Relaxed structures from a DFT study of AlSb (F-43m)

They can include metastable forms, forms that only their symmetry keeps from distorting, and reference structures, such as a clean host or a free molecule. Many lattices were held, and may come from another functional.

The perfect crystal (AlSb), relaxed in PBEsol with the lattice free:
{"group": "F-43m", "cell": {"a": 6.169}, "sites": [["Al", "4a", 0, 0, 0], ["Sb", "4d", 0.25, 0.25, 0.75]]}
